Relaxed structures: In2GaAl3N6

In In2GaAl3N6, one N atom in 18 (site 4 of 6) was replaced by C, P or S. All runs used one cell of 36 atoms, in which the atoms and the lattice relaxed.

C substituting for N (site 4 of 6) in In2GaAl3N6 (P3m1), 1 in 18, spin-polarized, relaxed in r2SCAN:
{"group": "P31m", "cell": {"a": 5.666, "c": 15.984}, "sites": [["Al", "1a", 0, 0, 0.6608], ["Al", "2b", "1/3", "2/3", 0.6584], ["Al", "3c", 0, 0.3323, 0.1628], ["Al", "3c", 0, 0.3465, 0.5065], ["C", "1a", 0, 0, 0.5348], ["Ga", "1a", 0, 0, 0.0059], ["Ga", "2b", "1/3", "2/3", 0.0063], ["In", "1a", 0, 0, 0.3368], ["In", "2b", "1/3", "2/3", 0.3328], ["In", "3c", 0, 0.3336, 0.8311], ["N", "1a", 0, 0, 0.198], ["N", "1a", 0, 0, 0.8854], ["N", "2b", "1/3", "2/3", 0.1962], ["N", "2b", "1/3", "2/3", 0.5416], ["N", "2b", "1/3", "2/3", 0.8857], ["N", "3c", 0, 0.3329, 0.0447], ["N", "3c", 0, 0.3329, 0.6939], ["N", "3c", 0, 0.3372, 0.3888]]}

C substituting for N (site 4 of 6) in In2GaAl3N6 (P3m1), 1 in 18, spin-polarized, relaxed in PBE:
{"group": "P31m", "cell": {"a": 5.716, "c": 16.126}, "sites": [["Al", "1a", 0, 0, 0.6601], ["Al", "2b", "1/3", "2/3", 0.6582], ["Al", "3c", 0, 0.6554, 0.507], ["Al", "3c", 0, 0.6678, 0.1631], ["C", "1a", 0, 0, 0.5351], ["Ga", "1a", 0, 0, 0.0059], ["Ga", "2b", "1/3", "2/3", 0.0063], ["In", "1a", 0, 0, 0.3371], ["In", "2b", "1/3", "2/3", 0.333], ["In", "3c", 0, 0.6664, 0.8307], ["N", "1a", 0, 0, 0.1981], ["N", "1a", 0, 0, 0.8851], ["N", "2b", "1/3", "2/3", 0.1962], ["N", "2b", "1/3", "2/3", 0.5414], ["N", "2b", "1/3", "2/3", 0.8854], ["N", "3c", 0, 0.6627, 0.3889], ["N", "3c", 0, 0.6667, 0.6935], ["N", "3c", 0, 0.6671, 0.045]]}

P substituting for N (site 4 of 6) in In2GaAl3N6 (P3m1), 1 in 18, relaxed in r2SCAN:
{"group": "P31m", "cell": {"a": 5.706, "c": 16.204}, "sites": [["Al", "1a", 0, 0, 0.3249], ["Al", "2b", "1/3", "2/3", 0.3383], ["Al", "3c", 0, 0.6147, 0.5009], ["Al", "3c", 0, 0.6708, 0.8392], ["Ga", "1a", 0, 0, 0.9953], ["Ga", "2b", "1/3", "2/3", 0.9922], ["In", "1a", 0, 0, 0.6588], ["In", "2b", "1/3", "2/3", 0.6753], ["In", "3c", 0, 0.662, 0.165], ["N", "1a", 0, 0, 0.1147], ["N", "1a", 0, 0, 0.8004], ["N", "2b", "1/3", "2/3", 0.1107], ["N", "2b", "1/3", "2/3", 0.4578], ["N", "2b", "1/3", "2/3", 0.8082], ["N", "3c", 0, 0.6505, 0.6163], ["N", "3c", 0, 0.6612, 0.3002], ["N", "3c", 0, 0.6695, 0.9554], ["P", "1a", 0, 0, 0.4634]]}

P substituting for N (site 4 of 6) in In2GaAl3N6 (P3m1), 1 in 18, relaxed in PBE:
{"group": "P31m", "cell": {"a": 5.756, "c": 16.342}, "sites": [["Al", "1a", 0, 0, 0.3252], ["Al", "2b", "1/3", "2/3", 0.3384], ["Al", "3c", 0, 0.3292, 0.8388], ["Al", "3c", 0, 0.3852, 0.5007], ["Ga", "1a", 0, 0, 0.9951], ["Ga", "2b", "1/3", "2/3", 0.9922], ["In", "1a", 0, 0, 0.6588], ["In", "2b", "1/3", "2/3", 0.675], ["In", "3c", 0, 0.3379, 0.1653], ["N", "1a", 0, 0, 0.1149], ["N", "1a", 0, 0, 0.8005], ["N", "2b", "1/3", "2/3", 0.111], ["N", "2b", "1/3", "2/3", 0.4578], ["N", "2b", "1/3", "2/3", 0.808], ["N", "3c", 0, 0.3306, 0.955], ["N", "3c", 0, 0.3387, 0.3008], ["N", "3c", 0, 0.3492, 0.616], ["P", "1a", 0, 0, 0.4635]]}

S substituting for N (site 4 of 6) in In2GaAl3N6 (P3m1), 1 in 18, relaxed in r2SCAN:
{"group": "P31m", "cell": {"a": 5.692, "c": 16.301}, "sites": [["Al", "1a", 0, 0, 0.6795], ["Al", "2b", "1/3", "2/3", 0.6627], ["Al", "3c", 0, 0.6114, 0.4979], ["Al", "3c", 0, 0.669, 0.1602], ["Ga", "1a", 0, 0, 0.0057], ["Ga", "2b", "1/3", "2/3", 0.0074], ["In", "1a", 0, 0, 0.3345], ["In", "2b", "1/3", "2/3", 0.3255], ["In", "3c", 0, 0.6633, 0.8354], ["N", "1a", 0, 0, 0.1972], ["N", "1a", 0, 0, 0.8866], ["N", "2b", "1/3", "2/3", 0.1929], ["N", "2b", "1/3", "2/3", 0.5421], ["N", "2b", "1/3", "2/3", 0.889], ["N", "3c", 0, 0.6566, 0.3865], ["N", "3c", 0, 0.6629, 0.6966], ["N", "3c", 0, 0.6681, 0.0448], ["S", "1a", 0, 0, 0.5399]]}

S substituting for N (site 4 of 6) in In2GaAl3N6 (P3m1), 1 in 18, relaxed in PBE:
{"group": "P31m", "cell": {"a": 5.744, "c": 16.434}, "sites": [["Al", "1a", 0, 0, 0.3206], ["Al", "2b", "1/3", "2/3", 0.3374], ["Al", "3c", 0, 0.331, 0.8394], ["Al", "3c", 0, 0.3888, 0.5021], ["Ga", "1a", 0, 0, 0.9941], ["Ga", "2b", "1/3", "2/3", 0.9925], ["In", "1a", 0, 0, 0.6653], ["In", "2b", "1/3", "2/3", 0.6743], ["In", "3c", 0, 0.3366, 0.1649], ["N", "1a", 0, 0, 0.1137], ["N", "1a", 0, 0, 0.8026], ["N", "2b", "1/3", "2/3", 0.1114], ["N", "2b", "1/3", "2/3", 0.4579], ["N", "2b", "1/3", "2/3", 0.8069], ["N", "3c", 0, 0.3319, 0.9549], ["N", "3c", 0, 0.3371, 0.3038], ["N", "3c", 0, 0.3433, 0.6135], ["S", "1a", 0, 0, 0.4603]]}
